Relaxed structures: MgSn3O4

Hydrostatic pressure was applied to MgSn3O4. The atoms and the lattice relaxed at each pressure.

MgSn3O4 (P4mm), unstable to distortion according to a learned potential, relaxed in r2SCAN+D3(BJ) (VASP):
{"group": "P4mm", "cell": {"a": 3.823, "c": 9.473}, "sites": [["Mg", "1a", 0, 0, 0.5559], ["O", "2c", 0, 0.5, 0.0075], ["O", "2c", 0, 0.5, 0.5062], ["Sn", "1a", 0, 0, 0.1338], ["Sn", "1b", 0.5, 0.5, 0.3923], ["Sn", "1b", 0.5, 0.5, 0.8906]]}

MgSn3O4 (P4mm), at 0.5 GPa, relaxed in r2SCAN+D3(BJ) (VASP):
{"group": "P4mm", "cell": {"a": 3.818, "c": 9.308}, "sites": [["Mg", "1a", 0, 0, 0.559], ["O", "2c", 0, 0.5, 0.0055], ["O", "2c", 0, 0.5, 0.5083], ["Sn", "1a", 0, 0, 0.1341], ["Sn", "1b", 0.5, 0.5, 0.3925], ["Sn", "1b", 0.5, 0.5, 0.8867]]}

MgSn3O4 (P4mm), at 1 GPa, relaxed in r2SCAN+D3(BJ) (VASP):
{"group": "P4mm", "cell": {"a": 3.813, "c": 9.172}, "sites": [["Mg", "1a", 0, 0, 0.5616], ["O", "2c", 0, 0.5, 0.004], ["O", "2c", 0, 0.5, 0.51], ["Sn", "1a", 0, 0, 0.1345], ["Sn", "1b", 0.5, 0.5, 0.3925], ["Sn", "1b", 0.5, 0.5, 0.8835]]}

MgSn3O4 (P4mm), at 2 GPa, relaxed in r2SCAN+D3(BJ) (VASP):
{"group": "P4mm", "cell": {"a": 3.804, "c": 8.961}, "sites": [["Mg", "1a", 0, 0, 0.5653], ["O", "2c", 0, 0.5, 0.0019], ["O", "2c", 0, 0.5, 0.5123], ["Sn", "1a", 0, 0, 0.1354], ["Sn", "1b", 0.5, 0.5, 0.3921], ["Sn", "1b", 0.5, 0.5, 0.8788]]}

MgSn3O4 (P4mm), at 2 GPa, relaxed in rev-vdW-DF2 (VASP):
{"group": "P4mm", "cell": {"a": 3.853, "c": 8.931}, "sites": [["Mg", "1a", 0, 0, 0.5666], ["O", "2c", 0, 0.5, 0], ["O", "2c", 0, 0.5, 0.5163], ["Sn", "1a", 0, 0, 0.1332], ["Sn", "1b", 0.5, 0.5, 0.3933], ["Sn", "1b", 0.5, 0.5, 0.8742]]}
